W5Al (P4/mmm)

W5Al was derived from Cr5Al (P4/mmm) by replacing Cr by W.

We optimised the atoms and lattice with plane-wave r2SCAN in our DFT code, keeping the symmetry. We then ran the hybrid HSE06 (VASP) on the result. For comparison we relaxed it with PBEsol (our DFT code).

Computing times, on virtual CPUs of a shared AMD EPYC server
Method | k-points | One run
r2SCAN (our DFT code) | 14×14×5 | 39 s on 1 CPU
r2SCAN (VASP) | 14×14×5 | not given
PBEsol (our DFT code) | 14×14×5 | 28 s on 1 CPU
LAK (VASP) | 14×14×5 | not given
HSE06 (VASP) | 12×12×4 | not given
One run is the wall time to compute the 6-atom cell from scratch, at fixed geometry with those k-points, plus any analysis of its bands, orbitals and charges, which differs between methods. HSE06 (VASP) takes its exact exchange from every second k-point along each axis.

HSE06 tends to make a metal's bands too wide and its moments too large, so a GGA is often nearer to measurement. The density of states is a broadened average over interpolated bands, and can be 20% or more from the value at the Fermi level itself.

Property | Method and value
Formation energy (eV/atom) | r2SCAN gives 0.094, PBEsol gives 0.091
Volume per atom (Å³) | r2SCAN gives 15.68, PBEsol gives 15.51
Bulk modulus (GPa) | PBEsol gives 265
Density of states at E_F (states/eV per atom) | r2SCAN gives 0.93, HSE06 gives 0.64, PBEsol gives 0.94
Shear modulus (GPa) | PBEsol gives 92
Debye temperature from elasticity (K) | PBEsol gives 313

It has no band gap in r2SCAN, and the states at the Fermi level are mainly W d. It has none in HSE06 either. The hybrid HSE06 in our DFT code has no result, as its electronic state failed the program's own checks.

At 0 K, r2SCAN finds no imaginary vibration at the zone centre. In r2SCAN it is unstable against its elements.

The crystal is tetragonal (P4/mmm). Its primitive cell in JSON:
{"lattice_angstrom": [[-3.2058, 0.0, 0.0], [0.0, -3.2058, 0.0], [0.0, 0.0, 9.1548]], "species": ["Al", "W", "W", "W", "W", "W"], "fractional": [[0.5, 0.5, 0.5], [0.0, 0.0, 0.0], [0.0, 0.0, 0.3342], [0.0, 0.0, 0.6658], [0.5, 0.5, 0.1723], [0.5, 0.5, 0.8277]]}